Crystal record: Sb2OTe2 (P4/nmm)

Sb2OTe2 was modelled from As2OSe2 (P4/nmm; itself made from Bi2OS2 by substitution) by replacing As by Sb, then replacing Se by Te.

Method
VASP relaxed the cell in PBE+D3(BJ), with PBE PAW potentials (O, Sb, Te), a 520 eV cutoff, Gaussian smearing of 0.1 eV.

Computing times, on virtual CPUs of a shared server
Method | k-points | One run
PBE+D3(BJ) (VASP) | 8×8×2 | 3.5 min on 1 CPU
MS2 (VASP) | 8×8×2 | 8.1 min on 4 CPUs
One run is the wall time to compute the 10-atom cell from scratch, at fixed geometry with those k-points, plus any analysis of its bands, orbitals and charges, which differs between methods.

A machine-learned potential finds that this structure, once disturbed, distorts and gains at least 37 meV per atom. The density of states is a broadened average over interpolated bands, and can be 20% or more from the value at the Fermi level itself. The orbitals' densities at the program's own Fermi level add up to more than the PBE+D3(BJ) density of states. Two such values in three are over 10% too low, and some by half.

Properties
Method | Formation energy (eV/atom) | Volume per atom (Å³) | Density of states at E_F (states/eV per atom)
PBE+D3(BJ) | −0.388 | 25.70 | 0.06

It has no band gap in PBE+D3(BJ), and the states at the Fermi level are mainly Te p and Sb p.

Structure
The crystal is tetragonal (P4/nmm). Its primitive cell in POSCAR format:
Sb2OTe2
1.0
4.112 0 0
0 0 -4.112
0 15.2017 0
O Sb Te
2 4 4
Direct
0 0 0.5
0.5 0.5 0.5
0 0.5 0.8619
0.5 0 0.1381
0.5 0 0.5751
0 0.5 0.4249
0.5 0 0.9018
0 0.5 0.0982
0 0.5 0.6789
0.5 0 0.3211